Relaxed structures: Sr3Ru2O7

In Sr3Ru2O7, every Ru atom was replaced by Zr or Hf. Each began in the structure of Sr3Ru2O7, and the atoms and the lattice relaxed within its symmetry.

Sr3Hf2O7 (I4/mmm), held on the lattice of Sr3Ru2O7, relaxed in PBE (Quantum ESPRESSO):
{"group": "I4/mmm", "cell": {"a": 3.97, "c": 20.436}, "sites": [["Hf", "4e", 0, 0, 0.1003], ["O", "2a", 0, 0, 0], ["O", "4e", 0, 0, 0.2007], ["O", "8g", 0, 0.5, 0.0974], ["Sr", "2b", 0, 0, 0.5], ["Sr", "4e", 0, 0, 0.3134]]}
